Relaxed structures: In5N3P2

Films of In5N3P2 with (11-20) faces were cut to different thicknesses. Each has the bulk's composition, and bare surfaces. Indices refer to the conventional cell of the ordered crystal (R3m). The in-plane lattice was held at the bulk's, and all atoms relaxed.

In5N3P2 (R3m), relaxed in r2SCAN+D3(BJ)-ATM:
{"group": "R3m", "cell": {"a": 3.755, "c": 46.903}, "sites": [["In", "3a", 0, 0, 0.2118], ["In", "3a", 0, 0, 0.3888], ["In", "3a", 0, 0, 0.6042], ["In", "3a", 0, 0, 0.8009], ["In", "3a", 0, 0, 0.9964], ["N", "3a", 0, 0, 0.0426], ["N", "3a", 0, 0, 0.2577], ["N", "3a", 0, 0, 0.6502], ["P", "3a", 0, 0, 0.4433], ["P", "3a", 0, 0, 0.8541]]}

The (11-20) surface of In5N3P2 (R3m), 3.7 Å film, relaxed in r2SCAN:
20
Lattice="15.8251 -0.0099 0 -0.8927 6.4636 0 0 0 14.8733" pbc="T T F"
P 6.617 3.813 5.872
P 10.282 0.479 5.962
N 3.925 1.192 6.801
N 13.255 2.975 6.903
In 8.736 4.687 6.879
N 0.247 5.333 6.9
In 12.48 1.069 6.98
In 5.866 1.787 7.146
In 15.226 3.486 7.193
In 2.207 5.829 7.254
In 2.653 2.597 7.62
In 15.672 0.254 7.68
In 5.42 5.019 7.727
In 12.034 4.3 7.893
In 9.183 1.455 7.995
N 0.694 2.102 7.974
N 12.809 6.207 7.97
N 3.478 4.424 8.072
P 9.836 3.711 8.911
P 7.063 0.581 9.001

The (11-20) surface of In5N3P2 (R3m), 3.7 Å film, relaxed in PBEsol:
20
Lattice="15.8118 0.0005 0 -0.8878 6.4275 0 0 0 14.8733" pbc="T T F"
P 10.288 0.46 5.947
P 6.628 3.785 5.875
N 3.916 1.202 6.782
N 13.246 2.973 6.873
In 8.729 4.662 6.918
N 0.246 5.316 6.871
In 12.469 1.068 6.989
In 5.858 1.779 7.165
In 15.212 3.482 7.19
In 2.202 5.807 7.252
In 2.646 2.594 7.622
In 15.656 0.268 7.683
In 5.414 4.993 7.708
In 12.025 4.282 7.884
In 9.173 1.448 7.955
N 0.69 2.102 8.003
N 12.802 6.186 8
N 3.472 4.415 8.092
P 9.845 3.673 8.926
P 7.072 0.571 8.998

The (11-20) surface of In5N3P2 (R3m), 3.7 Å film, relaxed in r2SCAN+D3(BJ)-ATM:
20
Lattice="15.7844 -0.0083 0 -0.8898 6.4422 0 0 0 14.8733" pbc="T T F"
P 6.599 3.803 5.866
P 10.248 0.487 5.957
N 3.917 1.187 6.786
N 13.217 2.971 6.889
In 8.716 4.673 6.873
N 0.246 5.318 6.881
In 12.446 1.064 6.974
In 5.858 1.778 7.139
In 15.187 3.473 7.187
In 2.206 5.804 7.244
In 2.651 2.583 7.629
In 15.632 0.252 7.686
In 5.413 4.999 7.734
In 12.001 4.285 7.899
In 9.161 1.452 8
N 0.691 2.097 7.992
N 12.772 6.192 7.984
N 3.473 4.408 8.087
P 9.803 3.708 8.916
P 7.044 0.582 9.008

The (11-20) surface of In5N3P2 (R3m), 5.6 Å film, relaxed in r2SCAN:
30
Lattice="15.8251 -0.0099 0 -0.8927 6.4636 0 0 0 16.7466" pbc="T T F"
P 10.437 0.49 5.988
P 6.209 4.273 5.965
In 8.639 4.677 6.498
N 3.604 1.404 6.643
In 5.599 1.943 6.57
N 13.393 2.846 6.679
N 0.143 5.374 6.658
In 12.797 0.85 6.791
In -0.432 3.384 6.829
In 2.154 5.873 6.824
P 7.021 0.835 8.373
In 9.563 1.118 8.373
N 0.595 2.145 8.373
In 2.742 2.47 8.373
P 9.964 3.596 8.373
In 12.511 3.942 8.373
N 3.186 4.634 8.373
In 5.352 4.899 8.373
N 12.896 6.118 8.373
In -0.76 6.459 8.373
In -0.432 3.384 9.918
In 2.154 5.873 9.922
In 12.797 0.85 9.956
N 3.604 1.404 10.104
N 13.393 2.846 10.068
N 0.143 5.374 10.089
In 5.599 1.943 10.176
In 8.639 4.677 10.249
P 10.437 0.49 10.758
P 6.209 4.273 10.782

The (11-20) surface of In5N3P2 (R3m), 5.6 Å film, relaxed in PBEsol:
30
Lattice="15.8118 0.0005 0 -0.8878 6.4275 0 0 0 16.7466" pbc="T T F"
P 10.427 0.496 5.991
P 6.206 4.267 5.973
In 8.63 4.655 6.523
N 3.601 1.411 6.63
In 5.6 1.941 6.593
N 0.142 5.353 6.642
N 13.379 2.841 6.663
In 12.78 0.849 6.802
In -0.434 3.368 6.84
In 2.151 5.849 6.836
P 7.03 0.828 8.373
In 9.569 1.093 8.373
N 0.599 2.131 8.373
In 2.745 2.457 8.373
P 9.966 3.567 8.373
In 12.506 3.916 8.373
N 3.188 4.611 8.373
In 5.354 4.865 8.373
N 12.894 6.083 8.373
In -0.753 6.418 8.373
In 12.78 0.849 9.944
In -0.434 3.368 9.906
In 2.151 5.849 9.91
N 3.601 1.411 10.117
N 13.379 2.841 10.083
N 0.142 5.353 10.104
In 5.6 1.941 10.154
In 8.63 4.655 10.224
P 10.427 0.496 10.756
P 6.206 4.267 10.773

The (11-20) surface of In5N3P2 (R3m), 5.6 Å film, relaxed in r2SCAN+D3(BJ)-ATM:
30
Lattice="15.7844 -0.0083 0 -0.8898 6.4422 0 0 0 16.7466" pbc="T T F"
P 10.407 0.494 5.987
P 6.19 4.267 5.964
In 8.615 4.661 6.497
N 3.595 1.403 6.64
In 5.589 1.938 6.569
N 13.356 2.837 6.677
N 0.142 5.358 6.655
In 12.763 0.842 6.79
In -0.429 3.369 6.828
In 2.152 5.852 6.823
P 7.007 0.837 8.373
In 9.542 1.112 8.373
N 0.594 2.137 8.373
In 2.739 2.462 8.373
P 9.936 3.587 8.373
In 12.477 3.926 8.373
N 3.181 4.62 8.373
In 5.343 4.883 8.373
N 12.862 6.097 8.373
In -0.757 6.436 8.373
In -0.429 3.369 9.919
In 2.152 5.852 9.923
In 12.763 0.842 9.957
N 3.595 1.403 10.106
N 13.356 2.837 10.07
N 0.142 5.358 10.092
In 5.589 1.938 10.177
In 8.615 4.661 10.249
P 10.407 0.494 10.76
P 6.19 4.267 10.782

The (11-20) surface of In5N3P2 (R3m), 7.5 Å film, relaxed in r2SCAN:
40
Lattice="15.8251 -0.0099 0 -0.8927 6.4636 0 0 0 18.6199" pbc="T T F"
P 10.46 0.509 5.844
P 6.216 4.262 5.791
In 8.623 4.733 6.46
In 5.55 1.996 6.558
N 3.567 1.407 6.712
N 0.133 5.368 6.749
N 13.416 2.834 6.817
In 12.725 0.865 6.916
In -0.417 3.378 7.012
In 2.134 5.877 6.968
In 9.419 1.213 8.09
In 5.329 4.926 8.145
In 0.107 0.016 8.342
P 6.92 0.86 8.317
P 9.957 3.647 8.303
In 12.495 3.997 8.342
In 2.75 2.467 8.385
N 3.187 4.635 8.398
N 12.87 6.17 8.409
N 0.592 2.16 8.476
N 0.145 5.392 10.144
N 3.633 1.403 10.222
N 13.316 2.938 10.211
In 2.303 5.699 10.235
P 10.403 0.415 10.317
In 12.941 0.765 10.277
In -0.34 3.248 10.278
P 6.474 4.092 10.303
In 5.775 1.694 10.475
In 8.973 4.445 10.53
In 0.03 0.146 11.608
In 2.58 2.645 11.652
In 12.279 4.096 11.703
N 12.969 6.066 11.803
N 0.58 2.136 11.871
N 3.121 4.639 11.908
In 5.104 5.228 12.062
In 9.069 1.501 12.159
P 6.663 1.03 12.829
P 10.014 3.741 12.776

The (11-20) surface of In5N3P2 (R3m), 7.5 Å film, relaxed in PBEsol:
40
Lattice="15.8118 0.0005 0 -0.8878 6.4275 0 0 0 18.6199" pbc="T T F"
P 10.451 0.512 5.847
P 6.218 4.252 5.798
In 8.614 4.713 6.491
In 5.551 1.997 6.589
N 3.563 1.414 6.703
N 0.133 5.347 6.738
N 13.4 2.831 6.805
In 12.705 0.865 6.933
In -0.421 3.363 7.028
In 2.131 5.853 6.986
In 9.416 1.198 8.09
In 5.329 4.9 8.144
In 0.107 0.012 8.346
P 6.924 0.859 8.333
P 9.956 3.624 8.315
In 12.487 3.973 8.349
In 2.752 2.456 8.388
N 3.191 4.613 8.402
N 12.866 6.136 8.412
N 0.596 2.147 8.479
N 0.152 5.361 10.141
N 3.635 1.4 10.218
N 13.31 2.923 10.208
In 2.308 5.669 10.232
P 10.4 0.411 10.305
In 12.931 0.759 10.271
In -0.337 3.226 10.274
P 6.48 4.073 10.287
In 5.773 1.686 10.476
In 8.972 4.412 10.53
In 0.023 0.15 11.592
In 2.575 2.64 11.634
In 12.261 4.078 11.687
N 12.956 6.045 11.815
N 0.577 2.133 11.882
N 3.119 4.627 11.917
In 5.107 5.21 12.031
In 9.057 1.499 12.128
P 6.662 1.038 12.822
P 10.007 3.726 12.773

The (11-20) surface of In5N3P2 (R3m), 7.5 Å film, relaxed in r2SCAN+D3(BJ)-ATM:
40
Lattice="15.7844 -0.0083 0 -0.8898 6.4422 0 0 0 18.6199" pbc="T T F"
P 10.43 0.512 5.843
P 6.198 4.256 5.791
In 8.6 4.718 6.464
In 5.539 1.992 6.559
N 3.557 1.407 6.709
N 0.132 5.351 6.745
N 13.379 2.825 6.814
In 12.69 0.857 6.918
In -0.414 3.363 7.011
In 2.131 5.857 6.967
In 9.396 1.209 8.09
In 5.318 4.91 8.147
In 0.107 0.014 8.344
P 6.904 0.861 8.32
P 9.931 3.638 8.306
In 12.463 3.981 8.345
In 2.746 2.458 8.388
N 3.181 4.621 8.401
N 12.836 6.149 8.412
N 0.591 2.152 8.48
N 0.146 5.373 10.14
N 3.626 1.4 10.219
N 13.281 2.927 10.208
In 2.301 5.68 10.232
P 10.376 0.417 10.314
In 12.908 0.76 10.275
In -0.338 3.235 10.276
P 6.459 4.082 10.3
In 5.763 1.689 10.473
In 8.952 4.43 10.53
In 0.031 0.142 11.609
In 2.576 2.635 11.653
In 12.245 4.078 11.702
N 12.934 6.046 11.805
N 0.577 2.13 11.875
N 3.112 4.628 11.911
In 5.094 5.213 12.061
In 9.044 1.497 12.155
P 6.643 1.035 12.828
P 9.985 3.733 12.777
